Ir3Si (Fm-3m)

This crystal was modelled from Co3Si (Fm-3m) by replacing Co by Fe, then replacing Fe by Ir.

We optimised the atoms and lattice with plane-wave r2SCAN in VASP, keeping the symmetry. For comparison we relaxed it with PBEsol (VASP), the machine-learned potential MACE-MPA-0 and SCAN+rVV10 (VASP).

Computing times, on virtual CPUs of a shared AMD EPYC server
Method | k-points | One run
r2SCAN (VASP) | 11×11×11 | not given
r2SCAN (GPAW) | 11×11×11 | 2.4 min on 2 CPUs
PBEsol (VASP) | 11×11×11 | not given
r2SCAN+rVV10 (VASP) | 11×11×11 | not given
SCAN+rVV10 (VASP) | 11×11×11 | not given
RPA@PBEsol (VASP) | n/a | not given
MACE-MPA-0 | n/a | under 1 s on 1 CPU
One run is the wall time to compute the 4-atom cell from scratch, at fixed geometry with those k-points, plus any analysis of its bands, orbitals and charges, which differs between methods. The RPA's time for a cell covers about twenty starts of its program, on the primitive cell and several k-meshes, which count as one run.

A machine-learned potential finds that this structure, once disturbed, distorts and gains at least 490 meV per atom. The Fermi velocity is from interpolated bands, which at times puts it 10 to 20% too low. SCAN+rVV10 is the meta-GGA SCAN with nonlocal correlation for dispersion forces. The density of states is a broadened average over interpolated bands, and can be 20% or more from the value at the Fermi level itself.

The crystal is cubic (Fm-3m). Its primitive cell in JSON:
{"lattice_angstrom": [[0.0, 3.0501, 3.0501], [3.0501, 0.0, 3.0501], [3.0501, 3.0501, 0.0]], "species": ["Si", "Ir", "Ir", "Ir"], "fractional": [[0.5, 0.5, 0.5], [0.0, 0.0, 0.0], [0.25, 0.25, 0.25], [0.75, 0.75, 0.75]]}

Property | r2SCAN | PBEsol | MACE-MPA-0 | SCAN+rVV10
Formation energy (eV/atom) | 0.265 | 0.226 | 0.190 | 0.308
Volume per atom (Å³) | 14.19 | 14.04 | 14.43 | 13.64
Density of states at E_F (states/eV per atom) | 1.32 | 1.56 | n/a | 1.19
Highest phonon at Γ (cm⁻¹) | n/a | 175 | 145 | n/a
Mean Fermi velocity (10⁵ m/s) | 2.4 | 2.1 | n/a | 2.6

It has no band gap in r2SCAN, and the states at the Fermi level are mainly Ir d. The hybrid HSE06 in the program VASP has no result, as it failed a test of convergence.

At 0 K, r2SCAN finds a vibration that is very soft or unstable. In r2SCAN it is unstable against its elements. The RPA's numerical error is about 5 meV per atom in a crystal with a clear gap and 15 in one without (40 in a magnetic metal), or at times three times that, so it doesn't resolve smaller differences. In RPA@PBEsol (VASP), at the r2SCAN geometry and so with some strain energy, this crystal's formation energy from the elements is 0.258 eV/atom.